CaCu2Sn2 (P4/nmm)

CaCu2Sn2 was built from CaCu2Sn2 (C2/m) by relaxing it anew from a structure of space group P4/nmm.

r2SCAN: meta-GGA DFT (our DFT code), gave the structure
PBEsol: plane-wave DFT (our DFT code), relaxed for itself
SevenNet-0: machine-learned potential, relaxed for itself

Computing times, on virtual CPUs of a shared AMD EPYC server
Method | k-points | One run
r2SCAN (our DFT code) | 7×7×3 | 46 s on 1 CPU
r2SCAN (VASP) | 7×7×3 | not given
PBEsol (our DFT code) | 7×7×3 | 28 s on 1 CPU
r2SCAN-L (VASP) | 7×7×3 | not given
revTPSS (VASP) | 7×7×3 | not given
HSE06 (our DFT code) | 7×7×3 | 63 s on 6 CPUs
HSEsol+SOC (our DFT code) | 7×7×3 | 5.4 min on 16 CPUs
SevenNet-0 | n/a | under 1 s on 1 CPU
One run is the wall time to compute the 10-atom cell from scratch, at fixed geometry with those k-points, plus any analysis of its bands, orbitals and charges, which differs between methods.

A machine-learned potential finds that this structure, once disturbed, distorts and gains at least 10 meV per atom. The density of states is a broadened average over interpolated bands, and can be 20% or more from the value at the Fermi level itself.

Property | Method and value
Formation energy (eV/atom) | r2SCAN gives −0.308, PBEsol gives −0.323, SevenNet-0 gives −0.310
Volume per atom (Å³) | r2SCAN gives 20.96, PBEsol gives 20.53, SevenNet-0 gives 21.54
Density of states at E_F (states/eV per atom) | r2SCAN gives 0.38, PBEsol gives 0.40
Highest phonon at Γ (cm⁻¹) | PBEsol gives 220, SevenNet-0 gives 193

It has no band gap in r2SCAN. It has none in HSE06 or HSEsol+SOC either.

At 0 K, PBEsol finds a vibration that is very soft or unstable. In r2SCAN another structure, of space group C2/m, lies 33 meV/atom lower.

{"space_group": "P4/nmm (No. 129, origin choice 1)", "abc_angstrom": [4.367, 4.367, 10.99], "angles": [90, 90, 90], "sites": [["Ca", "2c", 0.5, 0, 0.2367], ["Cu", "2a", 0, 0, 0], ["Cu", "2c", 0, 0.5, 0.36], ["Sn", "2b", 0, 0, 0.5], ["Sn", "2c", 0, 0.5, 0.1291]]}